Computed properties of Tl4C2Se5S (P1)

This crystal was derived from Tl2CS3 (C2/c) by replacing 83.3% of the S by Se in an ordered pattern.

How was it computed?
r2SCAN: meta-GGA DFT (VASP), gave the structure
HSE06: hybrid DFT (VASP), at the r2SCAN geometry

Computing times, on virtual CPUs of a shared AMD EPYC server
Method | k-points | One run
r2SCAN (VASP) | 5×5×3 | 4.5 min on 4 CPUs
LAK (VASP) | 5×5×3 | 7.5 min on 4 CPUs
mBEEF (VASP) | 5×5×3 | 9.7 min on 2 CPUs
revPBE0 (VASP) | 3×3×2 | 6 min on 16 CPUs
HSE06 (VASP) | 3×3×2 | 5 min on 16 CPUs
One run is the wall time to compute the 12-atom cell from scratch, at fixed geometry with those k-points, plus any analysis of its bands, orbitals and charges, which differs between methods.

Spin-orbit coupling is left out of the properties listed below, though the crystal holds Tl. The formation energy's elemental references include diamond-cubic C and the S8 molecule.

Where are the atoms?
The crystal is triclinic (P1). Its primitive cell in extended XYZ format, in Å:
12
Lattice="5.6201 -3.4454 0.0831 5.6304 3.4621 0.1082 -4.5891 0.0253 8.4884" pbc="T T T"
C 4.457 3.079 2.183
C 2.186 -3.021 6.458
Se 4.438 1.199 2.243
Se 2.215 -1.153 6.43
Se -0.523 0.564 3.559
Se 7.195 -0.513 5.093
Se -2.836 -0.515 7.867
S 9.526 0.472 0.912
Tl 6.8 -1.357 1.19
Tl -0.161 1.435 7.504
Tl 2.139 -1.382 3.191
Tl 4.531 1.442 5.449

What is known of its stability?
At 0 K, the machine-learned potential PET-OMat-S finds no imaginary vibration in a supercell of 48 atoms.

What does the calculation predict?
Property | Method and value
Band gap (eV) | r2SCAN gives 1.55, HSE06 gives 2.07
Formation energy (eV/atom) | r2SCAN gives −0.037
Volume per atom (Å³) | r2SCAN gives 27.74
Harmonic-mean hole mass (m_e) | r2SCAN gives 1.06

In r2SCAN the gap is indirect; the valence edge is mainly Se p; the conduction edge is mainly C p and Se p. The machine-learned potential PET-OMat-S disagrees on the volume per atom, giving 30.84 Å³. revPBE0 typically makes a semiconductor's gap 0.6 eV too wide. The hybrid revPBE0 in the program VASP disagrees on the band gap, giving 2.80 eV.